Relaxed structures: Y2TiCu6

In Y2TiCu6, every Cu atom was replaced by Li, Pd, Ag or Au. Each began in the structure of Y2TiCu6, and the atoms and the lattice relaxed within its symmetry.

Y2TiCu6 (P6/mmm), unstable to distortion according to a learned potential, relaxed in PBEsol:
{"group": "P6/mmm", "cell": {"a": 7.29, "c": 3.097}, "sites": [["Cu", "6k", 0, 0.3256, 0.5], ["Ti", "1a", 0, 0, 0], ["Y", "2c", "1/3", "2/3", 0]]}

Y2TiPd6 (P6/mmm), held on the lattice of Y2TiCu6, spin-polarized, relaxed in PBEsol:
{"group": "P6/mmm", "cell": {"a": 7.289, "c": 3.095}, "sites": [["Pd", "6k", 0, 0.3295, 0.5], ["Ti", "1a", 0, 0, 0], ["Y", "2c", "1/3", "2/3", 0]]}
